Relaxed structures: Y3Cu2Ga7

In Y3Cu2Ga7, one Ga atom in 21 (7-fold site) was replaced by Al, Si or Zn. All runs used one cell of 36 atoms, in which the atoms and the lattice relaxed.

Y3Cu2Ga7 (C2/m), relaxed in PBEsol:
{"group": "C2/m", "cell": {"a": 9.324, "b": 5.38, "c": 8.862, "beta": 110.57}, "sites": [["Cu", "4i", 0.1635, 0.5, 0.9904], ["Ga", "2d", 0, 0.5, 0.5], ["Ga", "4i", 0.0842, 0.5, 0.2384], ["Ga", "8j", 0.173, 0.243, 0.7617], ["Y", "2a", 0, 0, 0], ["Y", "4i", 0.1417, 0, 0.4252]]}

Al substituting for Ga (7-fold site) in Y3Cu2Ga7 (C2/m), 1 in 21, relaxed in r2SCAN:
36
Lattice="-0.0012 3.1374 -8.3685 8.1131 -4.6874 0.0082 -0.0106 -9.3932 0.0072" pbc="T T T"
Cu 2.705 -7.823 -8.275
Cu 0.001 -3.131 -8.28
Cu 5.41 -3.124 -8.278
Ga 4.081 -8.623 -6.357
Ga 6.71 -8.621 -6.371
Ga 2.7 -6.212 -6.369
Ga 1.385 -3.93 -6.376
Ga 4.018 -3.927 -6.369
Ga 6.797 -3.924 -6.371
Ga -0.005 -1.516 -6.38
Ga 5.406 -1.507 -6.378
Ga 1.313 0.764 -6.385
Y -0.01 -6.258 -4.807
Y 5.404 -6.252 -4.801
Y 2.701 -1.559 -4.809
Ga 2.668 -7.807 -4.167
Ga 8.1 -7.815 -4.174
Ga 5.404 -3.116 -4.179
Y 2.701 -4.681 -3.559
Y 8.105 -4.691 -3.557
Y 5.394 -9.382 -3.55
Ga 6.811 -11.723 -1.978
Ga 2.671 -9.427 -1.974
Al 1.323 -7.029 -1.956
Ga 4.07 -6.998 -1.977
Ga 6.708 -7.021 -1.983
Ga 0.015 -4.752 -1.987
Ga 5.408 -4.732 -1.983
Ga 1.387 -2.324 -1.985
Ga 4.019 -2.308 -1.987
Cu 2.711 -7.831 -0.061
Cu 8.099 -7.816 -0.078
Cu 5.4 -3.117 -0.083
Y 5.407 -9.392 0.009
Y 2.702 -4.69 0.002
Y 8.112 -4.689 0.006

Al substituting for Ga (7-fold site) in Y3Cu2Ga7 (C2/m), 1 in 21, relaxed in PBEsol:
36
Lattice="-0.0011 3.1157 -8.3082 8.0615 -4.6569 0.0074 -0.0096 -9.3304 0.0063" pbc="T T T"
Cu 2.691 -7.771 -8.22
Cu -0.005 -3.106 -8.224
Cu 5.374 -3.107 -8.222
Ga 4.055 -8.567 -6.305
Ga 6.669 -8.565 -6.319
Ga 2.682 -6.172 -6.319
Ga 1.375 -3.904 -6.328
Ga 3.992 -3.901 -6.317
Ga 6.754 -3.898 -6.32
Ga -0.004 -1.506 -6.327
Ga 5.371 -1.5 -6.328
Ga 1.305 0.759 -6.335
Y -0.01 -6.216 -4.775
Y 5.37 -6.211 -4.768
Y 2.683 -1.55 -4.775
Ga 2.653 -7.758 -4.14
Ga 8.051 -7.764 -4.145
Ga 5.371 -3.096 -4.15
Y 5.362 -9.32 -3.525
Y 2.685 -4.651 -3.534
Y 8.053 -4.661 -3.532
Ga 6.764 -11.645 -1.97
Ga 2.657 -9.366 -1.968
Ga 4.048 -6.954 -1.971
Ga 6.668 -6.975 -1.976
Ga 0.013 -4.718 -1.98
Ga 5.374 -4.7 -1.974
Ga 1.378 -2.309 -1.975
Ga 3.995 -2.294 -1.981
Al 1.314 -6.982 -1.946
Cu 2.7 -7.781 -0.06
Cu 8.048 -7.767 -0.074
Cu 5.365 -3.095 -0.078
Y 5.373 -9.329 0.008
Y 2.685 -4.659 0.003
Y 8.06 -4.659 0.007

Si substituting for Ga (7-fold site) in Y3Cu2Ga7 (C2/m), 1 in 21, relaxed in r2SCAN:
36
Lattice="0.004 3.1265 -8.3463 8.1119 -4.6828 -0.0013 -0.0031 -9.3709 0.0032" pbc="T T T"
Cu 2.694 -7.799 -8.262
Cu 0.063 -3.154 -8.287
Cu 5.404 -3.107 -8.263
Y 2.712 -1.552 -8.344
Y 8.112 -1.565 -8.344
Ga 4.101 -8.608 -6.37
Ga 6.732 -8.606 -6.374
Ga 2.705 -6.193 -6.368
Ga 8.112 -6.205 -6.372
Ga 4.014 -3.924 -6.371
Ga 6.801 -3.925 -6.368
Ga 5.414 -1.51 -6.357
Ga 1.316 0.758 -6.362
Ga 1.393 -3.927 -6.328
Y 0.005 -6.252 -4.777
Y 5.409 -6.241 -4.795
Y 2.706 -1.558 -4.792
Ga 2.719 -7.81 -4.178
Ga 8.11 -7.8 -4.173
Ga 5.407 -3.127 -4.176
Y 5.409 -9.369 -3.541
Y 2.697 -4.702 -3.53
Y 0.014 0.017 -3.531
Ga 6.791 -11.682 -1.98
Ga 2.716 -9.413 -1.984
Ga 8.102 -9.415 -1.986
Si 1.293 -6.996 -1.977
Ga 4.099 -7.015 -1.979
Ga 6.726 -6.992 -1.977
Ga 5.407 -4.729 -1.985
Ga 1.39 -2.317 -1.983
Ga 4.013 -2.329 -1.98
Cu 2.625 -7.768 -0.114
Cu 0.007 -3.136 -0.084
Cu 5.418 -3.128 -0.084
Y 5.398 -9.362 0.001

Si substituting for Ga (7-fold site) in Y3Cu2Ga7 (C2/m), 1 in 21, relaxed in PBEsol:
36
Lattice="0.0039 3.1049 -8.2854 8.0566 -4.6514 -0.0016 -0.0028 -9.3076 0.0027" pbc="T T T"
Y 8.058 -1.553 -8.285
Cu 2.677 -7.749 -8.206
Cu 0.063 -3.134 -8.229
Cu 5.369 -3.087 -8.207
Ga 4.072 -8.55 -6.318
Ga 6.686 -8.548 -6.323
Ga 2.688 -6.154 -6.317
Ga 8.056 -6.164 -6.321
Ga 1.384 -3.901 -6.275
Ga 3.988 -3.898 -6.319
Ga 6.754 -3.898 -6.315
Ga 5.378 -1.501 -6.305
Ga 1.308 0.753 -6.31
Y 5.372 -6.199 -4.761
Y 2.688 -1.548 -4.758
Y 0.006 -6.21 -4.743
Ga 2.7 -7.757 -4.147
Ga 8.052 -7.746 -4.142
Ga 5.369 -3.106 -4.146
Y 5.372 -9.306 -3.516
Y 2.678 -4.671 -3.504
Y 0.014 0.017 -3.505
Ga 6.743 -11.605 -1.972
Ga 2.697 -9.348 -1.974
Ga 8.047 -9.349 -1.977
Si 1.289 -6.951 -1.972
Ga 4.07 -6.968 -1.97
Ga 6.68 -6.946 -1.969
Ga 5.37 -4.697 -1.977
Ga 1.38 -2.302 -1.975
Ga 3.986 -2.313 -1.973
Cu 2.61 -7.716 -0.107
Cu 0.006 -3.112 -0.079
Cu 5.378 -3.108 -0.08
Y 5.363 -9.3 0.001
Y 2.687 -4.649 0.001

Zn substituting for Ga (7-fold site) in Y3Cu2Ga7 (C2/m), 1 in 21, relaxed in r2SCAN:
36
Lattice="-0.0011 3.1322 -8.3702 8.104 -4.6813 0.0076 -0.0116 -9.3827 0.0053" pbc="T T T"
Cu 2.702 -7.818 -8.278
Cu -0.003 -3.126 -8.287
Cu 5.4 -3.125 -8.282
Ga 4.072 -8.613 -6.352
Ga 6.702 -8.609 -6.376
Ga 2.694 -6.206 -6.374
Ga 8.097 -6.198 -6.376
Ga 1.381 -3.927 -6.39
Ga 4.011 -3.925 -6.374
Ga 6.788 -3.921 -6.375
Ga 5.4 -1.506 -6.382
Ga 1.312 0.762 -6.383
Y 8.09 -10.931 -4.807
Y 5.395 -6.247 -4.803
Y 2.698 -1.555 -4.808
Ga 8.094 -7.812 -4.172
Ga 5.403 -3.11 -4.174
Ga 2.648 -7.79 -4.145
Y 5.39 -9.373 -3.551
Y 2.7 -4.675 -3.565
Y 8.095 -4.688 -3.562
Ga 6.829 -11.716 -1.978
Ga 2.66 -9.402 -1.972
Zn 1.317 -7.019 -1.982
Ga 4.048 -6.991 -1.977
Ga 6.696 -7.025 -1.982
Ga 0.034 -4.768 -1.989
Ga 5.401 -4.729 -1.98
Ga 1.387 -2.318 -1.985
Ga 4.023 -2.294 -1.986
Cu 2.7 -7.815 -0.064
Cu 8.094 -7.814 -0.081
Cu 5.398 -3.108 -0.082
Y 5.399 -9.38 0.006
Y 2.7 -4.686 0.001
Y 0 -0.003 -0.005

Zn substituting for Ga (7-fold site) in Y3Cu2Ga7 (C2/m), 1 in 21, relaxed in PBEsol:
36
Lattice="-0.0011 3.1097 -8.3103 8.0498 -4.6486 0.0071 -0.0117 -9.3175 0.0044" pbc="T T T"
Cu 2.687 -7.762 -8.223
Cu -0.002 -3.104 -8.231
Cu 5.361 -3.106 -8.227
Ga 4.044 -8.553 -6.3
Ga 6.658 -8.549 -6.325
Ga 2.675 -6.164 -6.323
Ga 1.371 -3.899 -6.338
Ga 3.985 -3.897 -6.322
Ga 6.742 -3.893 -6.324
Ga -0.006 -1.508 -6.331
Ga 5.364 -1.497 -6.333
Ga 1.304 0.757 -6.334
Y 8.035 -10.855 -4.774
Y 5.359 -6.204 -4.769
Y 2.68 -1.544 -4.774
Ga 8.041 -7.759 -4.143
Ga 2.627 -7.736 -4.118
Ga 5.369 -3.089 -4.144
Y 5.354 -9.308 -3.526
Y 8.041 -4.658 -3.538
Y 2.683 -4.642 -3.541
Ga 6.784 -11.637 -1.97
Ga 2.64 -9.336 -1.965
Zn 1.308 -6.971 -1.974
Ga 6.651 -6.978 -1.975
Ga 4.02 -6.942 -1.971
Ga 0.035 -4.735 -1.982
Ga 5.365 -4.695 -1.97
Ga 1.377 -2.304 -1.974
Ga 3.997 -2.278 -1.979
Cu 2.681 -7.76 -0.061
Cu 8.038 -7.764 -0.078
Cu 5.362 -3.082 -0.078
Y 5.362 -9.314 0.005
Y 2.683 -4.652 0.001
Y -0.001 -0.004 -0.005
